Relaxed structures: BaMnO3

One point defect at a time was put into BaMnO3: Mn vacancy; Ba vacancy; O interstitial. The perfect cell has 40 atoms. Its lattice was held, and the atoms relaxed.

BaMnO3 (Pm-3m), spin-polarized, relaxed in PBEsol:
{"group": "Pm-3m", "cell": {"a": 3.863}, "sites": [["Ba", "1b", 0.5, 0.5, 0.5], ["Mn", "1a", 0, 0, 0], ["O", "3d", 0, 0, 0.5]]}

A neutral Mn vacancy in BaMnO3 (Pm-3m), 40-atom cell, spin-polarized, relaxed in PBEsol:
{"group": "Pm-3m", "cell": {"a": 7.726}, "sites": [["Ba", "8g", 0.2474, 0.2474, 0.2474], ["Mn", "1b", 0.5, 0.5, 0.5], ["Mn", "3c", 0, 0.5, 0.5], ["Mn", "3d", 0, 0, 0.5], ["O", "6e", 0, 0, 0.2784], ["O", "6f", 0.2509, 0.5, 0.5], ["O", "12h", 0, 0.2521, 0.5]]}

A neutral Ba vacancy in BaMnO3 (Pm-3m), 40-atom cell, spin-polarized, relaxed in PBEsol:
{"group": "Pm-3m", "cell": {"a": 7.726}, "sites": [["Ba", "1b", 0.5, 0.5, 0.5], ["Ba", "3c", 0, 0.5, 0.5], ["Ba", "3d", 0, 0, 0.5], ["Mn", "8g", 0.2432, 0.2432, 0.2432], ["O", "12i", 0, 0.2514, 0.2514], ["O", "12j", 0.2485, 0.2485, 0.5]]}

A neutral O interstitial in BaMnO3 (Pm-3m), 40-atom cell, spin-polarized, relaxed in PBEsol:
41
Lattice="7.7261 0 0 0 0 -7.7261 0 7.7261 0" pbc="T T T"
O 3.844 1.877 -7.715
O 7.697 1.865 -7.684
O 3.844 5.755 -7.715
O 7.697 5.767 -7.684
O 1.923 7.679 -7.703
O 5.768 7.679 -7.712
O 1.989 3.816 -7.577
Mn 7.679 3.816 -7.562
Ba 1.906 1.859 -5.791
Ba 5.727 1.862 -5.808
O 3.804 3.816 -5.77
O 7.677 3.816 -5.798
Ba 1.906 5.773 -5.791
Ba 5.727 5.769 -5.808
O 3.818 7.679 -5.774
O 7.679 7.679 -5.781
O 5.639 3.816 -3.993
Mn 7.688 3.816 -4.038
O 3.787 1.877 -3.857
O 7.661 1.865 -3.901
Mn 3.832 3.816 -3.911
O 3.787 5.755 -3.857
O 7.661 5.767 -3.901
O 1.867 7.679 -3.864
Mn 3.83 7.679 -3.908
O 5.713 7.679 -3.873
Mn 7.695 7.679 -3.912
O 1.794 3.816 -3.845
O 7.135 3.816 -2.347
Ba 1.927 1.811 -1.935
Ba 5.704 1.816 -1.937
O 3.812 3.816 -1.899
Ba 1.927 5.821 -1.935
Ba 5.704 5.816 -1.937
O 3.818 7.679 -1.904
O 7.678 7.679 -1.909
O 0.508 3.816 -1.523
Mn 3.8 3.816 -0.016
O 5.836 3.816 -0.018
Mn 3.801 7.679 -0.014
Mn 7.66 7.679 -0.002
